Relaxed structures: LaPtGe2Sn

In LaPtGe2Sn, every Pt atom was replaced by Ni, Pd or Ir. Each began in the structure of LaPtGe2Sn, and the atoms and the lattice relaxed within its symmetry.

LaPtGe2Sn (I4mm), relaxed in LDA (GPAW):
{"group": "I4mm", "cell": {"a": 4.601, "c": 9.981}, "sites": [["Ge", "4b", 0, 0.5, 0.2536], ["La", "2a", 0, 0, 0.9983], ["Pt", "2a", 0, 0, 0.6635], ["Sn", "2a", 0, 0, 0.406]]}

LaPtGe2Sn (I4mm), relaxed in r2SCAN+rVV10 (our DFT code):
{"group": "I4mm", "cell": {"a": 4.66, "c": 10.079}, "sites": [["Ge", "4b", 0, 0.5, 0.2537], ["La", "2a", 0, 0, 0.9985], ["Pt", "2a", 0, 0, 0.6639], ["Sn", "2a", 0, 0, 0.4053]]}

LaPtGe2Sn (I4mm), relaxed in r2SCAN-L (VASP):
{"group": "I4mm", "cell": {"a": 4.707, "c": 10.103}, "sites": [["Ge", "4b", 0, 0.5, 0.2538], ["La", "2a", 0, 0, 0.9994], ["Pt", "2a", 0, 0, 0.6639], ["Sn", "2a", 0, 0, 0.4041]]}

LaNiGe2Sn (I4mm), relaxed in r2SCAN (our DFT code):
{"group": "I4mm", "cell": {"a": 4.561, "c": 9.9}, "sites": [["Ge", "4b", 0, 0.5, 0.2477], ["La", "2a", 0, 0, 0.9949], ["Ni", "2a", 0, 0, 0.6691], ["Sn", "2a", 0, 0, 0.4158]]}

LaNiGe2Sn (I4mm), relaxed in LDA (GPAW):
{"group": "I4mm", "cell": {"a": 4.474, "c": 9.728}, "sites": [["Ge", "4b", 0, 0.5, 0.2467], ["La", "2a", 0, 0, 0.9954], ["Ni", "2a", 0, 0, 0.669], ["Sn", "2a", 0, 0, 0.4172]]}

LaNiGe2Sn (I4mm), relaxed in r2SCAN+rVV10 (our DFT code):
{"group": "I4mm", "cell": {"a": 4.543, "c": 9.852}, "sites": [["Ge", "4b", 0, 0.5, 0.2475], ["La", "2a", 0, 0, 0.9956], ["Ni", "2a", 0, 0, 0.6688], ["Sn", "2a", 0, 0, 0.4156]]}

LaNiGe2Sn (I4mm), relaxed in r2SCAN-L (VASP):
{"group": "I4mm", "cell": {"a": 4.578, "c": 9.905}, "sites": [["Ge", "4b", 0, 0.5, 0.2475], ["La", "2a", 0, 0, 0.9954], ["Ni", "2a", 0, 0, 0.6692], ["Sn", "2a", 0, 0, 0.4155]]}

LaNiGe2Sn (I4mm), relaxed in HSE06 (our DFT code):
{"group": "I4mm", "cell": {"a": 4.553, "c": 9.879}, "sites": [["Ge", "4b", 0, 0.5, 0.2478], ["La", "2a", 0, 0, 0.9946], ["Ni", "2a", 0, 0, 0.6691], ["Sn", "2a", 0, 0, 0.4156]]}

LaPdGe2Sn (I4mm), relaxed in PBEsol (our DFT code):
{"group": "I4mm", "cell": {"a": 4.633, "c": 10.049}, "sites": [["Ge", "4b", 0, 0.5, 0.2526], ["La", "2a", 0, 0, 0.9998], ["Pd", "2a", 0, 0, 0.6634], ["Sn", "2a", 0, 0, 0.4067]]}

LaPdGe2Sn (I4mm), relaxed in LDA (GPAW):
{"group": "I4mm", "cell": {"a": 4.595, "c": 9.944}, "sites": [["Ge", "4b", 0, 0.5, 0.2525], ["La", "2a", 0, 0, 0.0001], ["Pd", "2a", 0, 0, 0.6635], ["Sn", "2a", 0, 0, 0.4065]]}

LaPdGe2Sn (I4mm), relaxed in r2SCAN+rVV10 (our DFT code):
{"group": "I4mm", "cell": {"a": 4.667, "c": 10.038}, "sites": [["Ge", "4b", 0, 0.5, 0.2528], ["La", "2a", 0, 0, 0.0014], ["Pd", "2a", 0, 0, 0.6633], ["Sn", "2a", 0, 0, 0.4047]]}

LaPdGe2Sn (I4mm), relaxed in HSE06 (our DFT code):
{"group": "I4mm", "cell": {"a": 4.661, "c": 10.137}, "sites": [["Ge", "4b", 0, 0.5, 0.2535], ["La", "2a", 0, 0, 0.9987], ["Pd", "2a", 0, 0, 0.6632], ["Sn", "2a", 0, 0, 0.406]]}

LaIrGe2Sn (I4mm), relaxed in PBEsol (our DFT code):
{"group": "I4mm", "cell": {"a": 4.549, "c": 10.279}, "sites": [["Ge", "4b", 0, 0.5, 0.2515], ["Ir", "2a", 0, 0, 0.6629], ["La", "2a", 0, 0, 0.995], ["Sn", "2a", 0, 0, 0.4141]]}

LaIrGe2Sn (I4mm), relaxed in LDA (GPAW):
{"group": "I4mm", "cell": {"a": 4.513, "c": 10.192}, "sites": [["Ge", "4b", 0, 0.5, 0.2516], ["Ir", "2a", 0, 0, 0.6628], ["La", "2a", 0, 0, 0.995], ["Sn", "2a", 0, 0, 0.414]]}

LaIrGe2Sn (I4mm), relaxed in r2SCAN+rVV10 (our DFT code):
{"group": "I4mm", "cell": {"a": 4.57, "c": 10.283}, "sites": [["Ge", "4b", 0, 0.5, 0.2515], ["Ir", "2a", 0, 0, 0.6631], ["La", "2a", 0, 0, 0.9953], ["Sn", "2a", 0, 0, 0.4136]]}

LaIrGe2Sn (I4mm), relaxed in r2SCAN-L (VASP):
{"group": "I4mm", "cell": {"a": 4.612, "c": 10.326}, "sites": [["Ge", "4b", 0, 0.5, 0.2519], ["Ir", "2a", 0, 0, 0.6634], ["La", "2a", 0, 0, 0.9944], ["Sn", "2a", 0, 0, 0.4133]]}

LaIrGe2Sn (I4mm), relaxed in HSE06 (our DFT code):
{"group": "I4mm", "cell": {"a": 4.563, "c": 10.346}, "sites": [["Ge", "4b", 0, 0.5, 0.2514], ["Ir", "2a", 0, 0, 0.6637], ["La", "2a", 0, 0, 0.9928], ["Sn", "2a", 0, 0, 0.4157]]}

LaIrGe2Sn (I4mm), relaxed in rev-vdW-DF2 (CP2K):
{"group": "I4mm", "cell": {"a": 4.637, "c": 10.485}, "sites": [["Ge", "4b", 0, 0.5, 0.25], ["Ir", "2a", 0, 0, 0.6644], ["La", "2a", 0, 0, 0.9939], ["Sn", "2a", 0, 0, 0.4167]]}

LaNiGe2Sn (I4mm), held on the lattice of LaPtGe2Sn, relaxed in r2SCAN (our DFT code):
{"group": "I4mm", "cell": {"a": 4.679, "c": 10.127}, "sites": [["Ge", "4b", 0, 0.5, 0.248], ["La", "2a", 0, 0, 0.99], ["Ni", "2a", 0, 0, 0.6718], ["Sn", "2a", 0, 0, 0.4172]]}

LaNiGe2Sn (I4mm), held on the lattice of LaPtGe2Sn, relaxed in PBEsol (our DFT code):
{"group": "I4mm", "cell": {"a": 4.635, "c": 10.085}, "sites": [["Ge", "4b", 0, 0.5, 0.2472], ["La", "2a", 0, 0, 0.9905], ["Ni", "2a", 0, 0, 0.6715], ["Sn", "2a", 0, 0, 0.4186]]}

LaNiGe2Sn (I4mm), held on the lattice of LaPtGe2Sn, relaxed in LDA (GPAW):
{"group": "I4mm", "cell": {"a": 4.601, "c": 9.98}, "sites": [["Ge", "4b", 0, 0.5, 0.247], ["La", "2a", 0, 0, 0.9905], ["Ni", "2a", 0, 0, 0.6716], ["Sn", "2a", 0, 0, 0.4189]]}

LaNiGe2Sn (I4mm), held on the lattice of LaPtGe2Sn, relaxed in r2SCAN+rVV10 (our DFT code):
{"group": "I4mm", "cell": {"a": 4.66, "c": 10.08}, "sites": [["Ge", "4b", 0, 0.5, 0.2479], ["La", "2a", 0, 0, 0.9912], ["Ni", "2a", 0, 0, 0.6712], ["Sn", "2a", 0, 0, 0.4169]]}

LaNiGe2Sn (I4mm), held on the lattice of LaPtGe2Sn, relaxed in HSE06 (our DFT code):
{"group": "I4mm", "cell": {"a": 4.658, "c": 10.153}, "sites": [["Ge", "4b", 0, 0.5, 0.2485], ["La", "2a", 0, 0, 0.9894], ["Ni", "2a", 0, 0, 0.6716], ["Sn", "2a", 0, 0, 0.417]]}
